Relaxed structures: K5AuO2Te

In K5AuO2Te, one Au atom in 4 was replaced by Mg, Pt or Pb. All runs used one cell of 36 atoms, in which the atoms and the lattice relaxed.

Mg substituting for Au in K5AuO2Te (P4/mmm), 1 in 4, spin-polarized, relaxed in r2SCAN:
{"group": "I4/mmm", "cell": {"a": 10.787, "c": 18.545}, "sites": [["Au", "2b", 0, 0, 0.5], ["Au", "4c", 0, 0.5, 0], ["K", "4d", 0, 0.5, 0.25], ["K", "4e", 0, 0, 0.2503], ["K", "16n", 0, 0.25, 0.3823], ["K", "16n", 0, 0.2538, 0.1236], ["Mg", "2a", 0, 0, 0], ["O", "4e", 0, 0, 0.0998], ["O", "4e", 0, 0, 0.3918], ["O", "8g", 0, 0.5, 0.1084], ["Te", "8f", 0.25, 0.25, 0.25]]}

Mg substituting for Au in K5AuO2Te (P4/mmm), 1 in 4, spin-polarized, relaxed in PBEsol:
{"group": "I4/mmm", "cell": {"a": 10.715, "c": 18.406}, "sites": [["Au", "2b", 0, 0, 0.5], ["Au", "4c", 0, 0.5, 0], ["K", "4d", 0, 0.5, 0.25], ["K", "4e", 0, 0, 0.2507], ["K", "16n", 0, 0.2501, 0.3821], ["K", "16n", 0, 0.2537, 0.1238], ["Mg", "2a", 0, 0, 0], ["O", "4e", 0, 0, 0.1007], ["O", "4e", 0, 0, 0.3915], ["O", "8g", 0, 0.5, 0.1087], ["Te", "8f", 0.25, 0.25, 0.25]]}

Pt substituting for Au in K5AuO2Te (P4/mmm), 1 in 4, spin-polarized, relaxed in r2SCAN:
{"group": "I4/mmm", "cell": {"a": 10.766, "c": 18.396}, "sites": [["Au", "2b", 0, 0, 0.5], ["Au", "4c", 0, 0.5, 0], ["K", "4d", 0, 0.5, 0.25], ["K", "4e", 0, 0, 0.2503], ["K", "16n", 0, 0.2501, 0.3803], ["K", "16n", 0, 0.2507, 0.1174], ["O", "4e", 0, 0, 0.1053], ["O", "4e", 0, 0, 0.3912], ["O", "8g", 0, 0.5, 0.1087], ["Pt", "2a", 0, 0, 0], ["Te", "8f", 0.25, 0.25, 0.25]]}

Pt substituting for Au in K5AuO2Te (P4/mmm), 1 in 4, spin-polarized, relaxed in PBEsol:
{"group": "I4/mmm", "cell": {"a": 10.699, "c": 18.255}, "sites": [["Au", "2b", 0, 0, 0.5], ["Au", "4c", 0, 0.5, 0], ["K", "4d", 0, 0.5, 0.25], ["K", "4e", 0, 0, 0.2502], ["K", "16n", 0, 0.2501, 0.3799], ["K", "16n", 0, 0.2505, 0.1174], ["O", "4e", 0, 0, 0.1058], ["O", "4e", 0, 0, 0.3909], ["O", "8g", 0, 0.5, 0.109], ["Pt", "2a", 0, 0, 0], ["Te", "8f", 0.25, 0.25, 0.25]]}

Pb substituting for Au in K5AuO2Te (P4/mmm), 1 in 4, spin-polarized, relaxed in r2SCAN:
{"group": "Imm2", "cell": {"a": 10.763, "b": 18.439, "c": 10.926}, "sites": [["Au", "2a", 0, 0, 0.0024], ["Au", "2a", 0, 0, 0.5055], ["Au", "2b", 0, 0.5, 0.5003], ["K", "4d", 0, 0.1151, 0.2535], ["K", "4d", 0, 0.1196, 0.7532], ["K", "4d", 0, 0.2483, 0.4891], ["K", "4d", 0, 0.2511, 0.0105], ["K", "4d", 0, 0.3633, 0.7318], ["K", "4d", 0, 0.3845, 0.2568], ["K", "8e", 0.249, 0.1196, 0.5031], ["K", "8e", 0.2492, 0.118, 0.005], ["O", "4d", 0, 0.1087, 0.5039], ["O", "4d", 0, 0.1088, 0.0033], ["O", "4d", 0, 0.391, 0.5002], ["O", "4d", 0, 0.403, 0.0222], ["Pb", "2b", 0, 0.5, 0.9136], ["Te", "8e", 0.2471, 0.2521, 0.2534]]}

Pb substituting for Au in K5AuO2Te (P4/mmm), 1 in 4, spin-polarized, relaxed in PBEsol:
{"group": "Imm2", "cell": {"a": 10.696, "b": 18.301, "c": 10.852}, "sites": [["Au", "2a", 0, 0, 0.4986], ["Au", "2b", 0, 0.5, 0.4948], ["Au", "2b", 0, 0.5, 0.9979], ["K", "4d", 0, 0.1158, 0.7431], ["K", "4d", 0, 0.1373, 0.2678], ["K", "4d", 0, 0.2493, 0.9889], ["K", "4d", 0, 0.2517, 0.512], ["K", "4d", 0, 0.3797, 0.247], ["K", "4d", 0, 0.3853, 0.7467], ["K", "8e", 0.2489, 0.38, 0.497], ["K", "8e", 0.2492, 0.3819, 0.9948], ["O", "4d", 0, 0.0979, 0.9777], ["O", "4d", 0, 0.1093, 0.4993], ["O", "4d", 0, 0.3909, 0.997], ["O", "4d", 0, 0.391, 0.4961], ["Pb", "2a", 0, 0, 0.0863], ["Te", "8e", 0.2466, 0.2479, 0.7466]]}
